Relaxed structures: TiCo2Al2

Films of TiCo2Al2 with (110) faces were cut to different thicknesses. Each has the bulk's composition, and bare surfaces. The in-plane lattice was held at the bulk's, and all atoms relaxed.

The (110) surface of TiCo2Al2 (I4mm), 4.0 Å film, relaxed in PBEsol (VASP):
10
Lattice="8.1518 -0.0001 0 -0.9653 3.848 0 0 0 14.9836" pbc="T T F"
Al 4.62 1.159 6.335
Ti 1.883 0.472 6.427
Al 7.369 1.849 6.493
Co 5.491 3.423 6.572
Co 2.678 2.717 6.655
Co 3.161 0.793 8.329
Co 5.974 1.499 8.411
Al 6.886 3.773 8.491
Ti 1.401 2.396 8.556
Al 4.138 3.083 8.649

The (110) surface of TiCo2Al2 (I4mm), 6.0 Å film, relaxed in PBEsol (VASP):
15
Lattice="8.1518 -0.0001 0 -0.9653 3.848 0 0 0 16.9671" pbc="T T F"
Ti 1.884 0.472 6.403
Al 4.624 1.16 6.363
Al 7.357 1.846 6.423
Co 5.537 3.434 6.573
Co 2.702 2.723 6.654
Co 3.121 0.783 8.484
Co 6.017 1.51 8.484
Ti 1.209 2.348 8.484
Al 4.163 3.089 8.484
Al 6.928 3.783 8.484
Co 2.702 2.723 10.313
Co 5.537 3.434 10.394
Al 7.357 1.846 10.544
Ti 1.884 0.472 10.564
Al 4.624 1.16 10.604

The (110) surface of TiCo2Al2 (I4mm), 7.9 Å film, relaxed in PBEsol (VASP):
20
Lattice="8.1518 -0.0001 0 -0.9653 3.848 0 0 0 18.9507" pbc="T T F"
Ti 1.9 0.477 6.416
Al 4.632 1.162 6.353
Al 7.349 1.844 6.408
Co 5.512 3.428 6.588
Co 2.737 2.732 6.659
Ti 1.203 2.347 8.449
Co 3.162 0.793 8.465
Co 6.03 1.513 8.489
Al 4.151 3.086 8.515
Al 6.926 3.782 8.463
Al 4.634 1.162 10.436
Ti 1.686 0.423 10.501
Al 7.408 1.858 10.488
Co 2.679 2.717 10.486
Co 5.548 3.437 10.462
Co 3.22 0.808 12.292
Co 5.995 1.504 12.363
Ti 1.417 2.401 12.534
Al 6.866 3.768 12.543
Al 4.149 3.086 12.598
